Relaxed structures: HfTiO4

Shear strain was applied to HfTiO4 between [001] and [010]. The strain is the decrease of the right angle between them, in hundredths of a radian. Indices refer to the conventional cell of the ordered crystal (P21/c). On the tetragonal axes of the simpler crystal in which Ti and Hf aren't told apart, [001] is of the type <101> and [010] is of the type <100>. Only the atoms relaxed in the strained cells.

HfTiO4 (P21/c), relaxed in PBE (GPAW):
{"group": "P2_1/c", "cell": {"a": 5.665, "b": 4.785, "c": 5.681, "beta": 113.48}, "sites": [["Hf", "2a", 0, 0, 0], ["O", "4e", 0.1629, 0.6822, 0.8626], ["O", "4e", 0.3599, 0.203, 0.1669], ["Ti", "2d", 0.5, 0, 0.5]]}

HfTiO4 (P21/c), +2.25% shear strain between [001] and [010], relaxed in PBE (GPAW):
{"group": "P-1", "cell": {"a": 4.785, "b": 5.665, "c": 5.681, "alpha": 66.52, "beta": 88.71, "gamma": 89.49}, "sites": [["Hf", "1a", 0, 0, 0], ["Hf", "1f", 0.5, 0, 0.5], ["O", "2i", 0.1817, 0.1647, 0.6363], ["O", "2i", 0.2031, 0.6405, 0.1661], ["O", "2i", 0.2971, 0.6399, 0.6678], ["O", "2i", 0.3173, 0.1611, 0.1386], ["Ti", "1e", 0.5, 0.5, 0], ["Ti", "1g", 0, 0.5, 0.5]]}

HfTiO4 (P21/c), +4.5% shear strain between [001] and [010], relaxed in PBE (GPAW):
{"group": "P-1", "cell": {"a": 4.786, "b": 5.665, "c": 5.682, "alpha": 66.51, "beta": 87.42, "gamma": 88.97}, "sites": [["Hf", "1a", 0, 0, 0], ["Hf", "1f", 0.5, 0, 0.5], ["O", "2i", 0.1813, 0.1667, 0.6351], ["O", "2i", 0.2032, 0.6411, 0.1653], ["O", "2i", 0.2972, 0.6398, 0.6689], ["O", "2i", 0.3167, 0.1594, 0.1397], ["Ti", "1e", 0.5, 0.5, 0], ["Ti", "1g", 0, 0.5, 0.5]]}

HfTiO4 (P21/c), +6.75% shear strain between [001] and [010], relaxed in PBE (GPAW):
{"group": "P-1", "cell": {"a": 4.787, "b": 5.665, "c": 5.684, "alpha": 66.51, "beta": 86.13, "gamma": 88.46}, "sites": [["Hf", "1a", 0, 0, 0], ["Hf", "1f", 0.5, 0, 0.5], ["O", "2i", 0.181, 0.1688, 0.6339], ["O", "2i", 0.2034, 0.6419, 0.1646], ["O", "2i", 0.2972, 0.6398, 0.67], ["O", "2i", 0.3161, 0.1579, 0.1408], ["Ti", "1e", 0.5, 0.5, 0], ["Ti", "1g", 0, 0.5, 0.5]]}
